Relaxed structures: NdPtIn

Films of NdPtIn with (10-10) faces were cut to different thicknesses. Each has the bulk's composition, and bare surfaces. The in-plane lattice was held at the bulk's, and all atoms relaxed.

NdPtIn (P-62m), spin-polarized, relaxed in PBEsol (doubtful):
{"group": "P-62m", "cell": {"a": 7.557, "c": 4.043}, "sites": [["In", "3g", 0, 0.2523, 0.5], ["Nd", "3f", 0, 0.5888, 0], ["Pt", "1a", 0, 0, 0], ["Pt", "2d", "1/3", "2/3", 0.5]]}

NdPtIn (P-62m), spin-polarized, relaxed in r2SCAN:
{"group": "P-62m", "cell": {"a": 7.726, "c": 4.011}, "sites": [["In", "3g", 0, 0.2514, 0.5], ["Nd", "3f", 0, 0.5872, 0], ["Pt", "1a", 0, 0, 0], ["Pt", "2d", "1/3", "2/3", 0.5]]}
